Computed properties of Be2Si2AsP3 (Pm)

This crystal was derived from BeSiP2 (R3m; itself made from GaAs by substitution) by replacing 25% of the P by As in an ordered pattern.

Method
GPAW relaxed the cell in PBEsol, with GPAW's PBE PAW data sets, plane waves to 350 eV, Gaussian smearing of 0.1 eV. A copy was also relaxed with the machine-learned potential SevenNet-l3i5.

Computing times, on virtual CPUs of a shared server
Method | k-points | One run
PBEsol (GPAW) | 11×7×7 | 88 s on 2 CPUs
rSCAN (VASP) | 11×7×7 | not given
SevenNet-l3i5 | n/a | under 1 s on 1 CPU
One run is the wall time to compute the 8-atom cell from scratch, at fixed geometry with those k-points, plus any analysis of its bands, orbitals and charges, which differs between methods.

The density of states is a broadened average over interpolated bands, and can be 20% or more from the value at the Fermi level itself.

Structure
The crystal is monoclinic (Pm). Its primitive cell in extended XYZ format, in Å:
8
Lattice="-3.6477 0 0 0 -2.1088 5.9105 0 6.3241 -0.0009" pbc="T T T"
Be -1.824 -0.992 3.053
Be 0 2.05 3.077
Si 0 4.216 5.802
Si -1.824 1.051 5.804
As 0 4.209 3.52
P -1.824 1.059 3.604
P -1.824 5.277 0.864
P 0 2.099 0.869

Stability
At 0 K, SevenNet-l3i5 finds no imaginary vibration in a supercell of 64 atoms. Its PBEsol energy of mixing from BeSiP2 and BeSiAs2 in the R3m structure is +15 meV/atom.

Properties
Property | PBEsol | SevenNet-l3i5
Volume per atom (Å³) | 17.04 | 17.38
Bulk modulus (GPa) | n/a | 78
Density of states within 0.4 eV of E_F (states/eV per atom) | 0.09 | n/a

It has no band gap in PBEsol.